Relaxed structures: BaCaGa2Si2

One point defect at a time was put into BaCaGa2Si2: Si vacancy; Ca vacancy; Si-on-Ga antisite. The perfect cell has 36 atoms. Its lattice was held, and the atoms relaxed.

BaCaGa2Si2 (P63/mmc), relaxed in r2SCAN:
{"group": "P6_3/mmc", "cell": {"a": 4.175, "c": 19.055}, "sites": [["Ba", "2a", 0, 0, 0], ["Ca", "2b", 0, 0, 0.25], ["Ga", "4f", "1/3", "2/3", 0.6462], ["Si", "4f", "1/3", "2/3", 0.1287]]}

BaCaGa2Si2 (P63/mmc), relaxed in PBEsol:
{"group": "P6_3/mmc", "cell": {"a": 4.171, "c": 18.449}, "sites": [["Ba", "2a", 0, 0, 0], ["Ca", "2b", 0, 0, 0.25], ["Ga", "4f", "1/3", "2/3", 0.65], ["Si", "4f", "1/3", "2/3", 0.1278]]}

BaCaGa2Si2 (P63/mmc), relaxed in r2SCAN+SOC:
{"group": "P6_3/mmc", "cell": {"a": 4.174, "c": 19.057}, "sites": [["Ba", "2a", 0, 0, 0], ["Ca", "2b", 0, 0, 0.25], ["Ga", "4f", "1/3", "2/3", 0.6462], ["Si", "4f", "1/3", "2/3", 0.1287]]}

A neutral Si vacancy in BaCaGa2Si2 (P63/mmc), 36-atom cell, relaxed in r2SCAN:
{"group": "P31m", "cell": {"a": 7.231, "c": 19.055}, "sites": [["Ba", "3c", 0, 0.3304, 0.4939], ["Ba", "3c", 0, 0.3345, 0.0006], ["Ca", "3c", 0, 0.3337, 0.2564], ["Ca", "3c", 0, 0.3337, 0.7483], ["Ga", "1a", 0, 0, 0.6453], ["Ga", "1a", 0, 0, 0.8529], ["Ga", "2b", "1/3", "2/3", 0.6447], ["Ga", "2b", "1/3", "2/3", 0.8514], ["Ga", "3c", 0, 0.6679, 0.1486], ["Ga", "3c", 0, 0.6751, 0.3624], ["Si", "1a", 0, 0, 0.1278], ["Si", "2b", "1/3", "2/3", 0.131], ["Si", "2b", "1/3", "2/3", 0.3643], ["Si", "3c", 0, 0.6663, 0.6244], ["Si", "3c", 0, 0.6667, 0.8717]]}

A neutral Si vacancy in BaCaGa2Si2 (P63/mmc), 36-atom cell, relaxed in PBEsol:
{"group": "P31m", "cell": {"a": 7.224, "c": 18.449}, "sites": [["Ba", "3c", 0, 0.3311, 0.4955], ["Ba", "3c", 0, 0.3345, 0.0001], ["Ca", "3c", 0, 0.3321, 0.7482], ["Ca", "3c", 0, 0.3344, 0.2555], ["Ga", "1a", 0, 0, 0.6468], ["Ga", "1a", 0, 0, 0.8504], ["Ga", "2b", "1/3", "2/3", 0.6483], ["Ga", "2b", "1/3", "2/3", 0.8483], ["Ga", "3c", 0, 0.6681, 0.1505], ["Ga", "3c", 0, 0.678, 0.3609], ["Si", "1a", 0, 0, 0.1267], ["Si", "2b", "1/3", "2/3", 0.1301], ["Si", "2b", "1/3", "2/3", 0.3655], ["Si", "3c", 0, 0.666, 0.6239], ["Si", "3c", 0, 0.6666, 0.8717]]}

A neutral Si vacancy in BaCaGa2Si2 (P63/mmc), 36-atom cell, relaxed in r2SCAN+SOC:
{"group": "P31m", "cell": {"a": 7.23, "c": 19.057}, "sites": [["Ba", "3c", 0, 0.3305, 0.4939], ["Ba", "3c", 0, 0.3346, 0.0006], ["Ca", "3c", 0, 0.3337, 0.2564], ["Ca", "3c", 0, 0.3338, 0.7483], ["Ga", "1a", 0, 0, 0.6454], ["Ga", "1a", 0, 0, 0.8528], ["Ga", "2b", "1/3", "2/3", 0.6446], ["Ga", "2b", "1/3", "2/3", 0.8515], ["Ga", "3c", 0, 0.6679, 0.1485], ["Ga", "3c", 0, 0.6752, 0.3624], ["Si", "1a", 0, 0, 0.1277], ["Si", "2b", "1/3", "2/3", 0.131], ["Si", "2b", "1/3", "2/3", 0.3644], ["Si", "3c", 0, 0.6663, 0.6244], ["Si", "3c", 0, 0.6667, 0.8717]]}

A neutral Ca vacancy in BaCaGa2Si2 (P63/mmc), 36-atom cell, relaxed in r2SCAN:
{"group": "P-62m", "cell": {"a": 7.231, "c": 19.055}, "sites": [["Ba", "2e", 0, 0, 0.258], ["Ba", "4h", "1/3", "2/3", 0.2564], ["Ca", "1a", 0, 0, 0], ["Ca", "2c", "1/3", "2/3", 0], ["Ca", "2d", "1/3", "2/3", 0.5], ["Ga", "6i", 0, 0.3335, 0.1038], ["Ga", "6i", 0, 0.684, 0.4117], ["Si", "6i", 0, 0.3422, 0.3816], ["Si", "6i", 0, 0.667, 0.125]]}

A neutral Ca vacancy in BaCaGa2Si2 (P63/mmc), 36-atom cell, relaxed in PBEsol:
{"group": "P-62m", "cell": {"a": 7.224, "c": 18.449}, "sites": [["Ba", "2e", 0, 0, 0.26], ["Ba", "4h", "1/3", "2/3", 0.2574], ["Ca", "1a", 0, 0, 0], ["Ca", "2c", "1/3", "2/3", 0], ["Ca", "2d", "1/3", "2/3", 0.5], ["Ga", "6i", 0, 0.3335, 0.1018], ["Ga", "6i", 0, 0.6899, 0.4166], ["Si", "6i", 0, 0.3451, 0.3819], ["Si", "6i", 0, 0.6671, 0.1251]]}

A neutral Ca vacancy in BaCaGa2Si2 (P63/mmc), 36-atom cell, relaxed in r2SCAN+SOC:
{"group": "P-62m", "cell": {"a": 7.23, "c": 19.057}, "sites": [["Ba", "2e", 0, 0, 0.2579], ["Ba", "4h", "1/3", "2/3", 0.2563], ["Ca", "1a", 0, 0, 0], ["Ca", "2c", "1/3", "2/3", 0], ["Ca", "2d", "1/3", "2/3", 0.5], ["Ga", "6i", 0, 0.3335, 0.1038], ["Ga", "6i", 0, 0.6839, 0.4115], ["Si", "6i", 0, 0.3421, 0.3815], ["Si", "6i", 0, 0.6669, 0.1249]]}

A neutral Si-on-Ga antisite in BaCaGa2Si2 (P63/mmc), 36-atom cell, relaxed in r2SCAN:
{"group": "P31m", "cell": {"a": 7.231, "c": 19.055}, "sites": [["Ba", "3c", 0, 0.3297, 0.9988], ["Ba", "3c", 0, 0.3322, 0.5007], ["Ca", "3c", 0, 0.3163, 0.7499], ["Ca", "3c", 0, 0.333, 0.2501], ["Ga", "1a", 0, 0, 0.6347], ["Ga", "2b", "1/3", "2/3", 0.6535], ["Ga", "2b", "1/3", "2/3", 0.8432], ["Ga", "3c", 0, 0.6661, 0.1485], ["Ga", "3c", 0, 0.6662, 0.352], ["Si", "1a", 0, 0, 0.1297], ["Si", "1a", 0, 0, 0.3713], ["Si", "1a", 0, 0, 0.8575], ["Si", "2b", "1/3", "2/3", 0.1279], ["Si", "2b", "1/3", "2/3", 0.3725], ["Si", "3c", 0, 0.665, 0.6293], ["Si", "3c", 0, 0.6692, 0.8748]]}

A neutral Si-on-Ga antisite in BaCaGa2Si2 (P63/mmc), 36-atom cell, relaxed in PBEsol:
{"group": "P31m", "cell": {"a": 7.224, "c": 18.449}, "sites": [["Ba", "3c", 0, 0.3295, 0.9992], ["Ba", "3c", 0, 0.3327, 0.5003], ["Ca", "3c", 0, 0.3134, 0.75], ["Ca", "3c", 0, 0.3329, 0.2501], ["Ga", "1a", 0, 0, 0.636], ["Ga", "2b", "1/3", "2/3", 0.6564], ["Ga", "2b", "1/3", "2/3", 0.8409], ["Ga", "3c", 0, 0.666, 0.1514], ["Ga", "3c", 0, 0.6662, 0.349], ["Si", "1a", 0, 0, 0.1293], ["Si", "1a", 0, 0, 0.3718], ["Si", "1a", 0, 0, 0.8584], ["Si", "2b", "1/3", "2/3", 0.1274], ["Si", "2b", "1/3", "2/3", 0.3726], ["Si", "3c", 0, 0.6644, 0.6282], ["Si", "3c", 0, 0.6686, 0.8752]]}

A neutral Si-on-Ga antisite in BaCaGa2Si2 (P63/mmc), 36-atom cell, relaxed in r2SCAN+SOC:
{"group": "P31m", "cell": {"a": 7.23, "c": 19.057}, "sites": [["Ba", "3c", 0, 0.3297, 0.9989], ["Ba", "3c", 0, 0.3322, 0.5007], ["Ca", "3c", 0, 0.3164, 0.7499], ["Ca", "3c", 0, 0.333, 0.2501], ["Ga", "1a", 0, 0, 0.6347], ["Ga", "2b", "1/3", "2/3", 0.6534], ["Ga", "2b", "1/3", "2/3", 0.8433], ["Ga", "3c", 0, 0.6661, 0.1485], ["Ga", "3c", 0, 0.6662, 0.352], ["Si", "1a", 0, 0, 0.1297], ["Si", "1a", 0, 0, 0.3713], ["Si", "1a", 0, 0, 0.8575], ["Si", "2b", "1/3", "2/3", 0.1279], ["Si", "2b", "1/3", "2/3", 0.3725], ["Si", "3c", 0, 0.665, 0.6293], ["Si", "3c", 0, 0.6692, 0.8748]]}
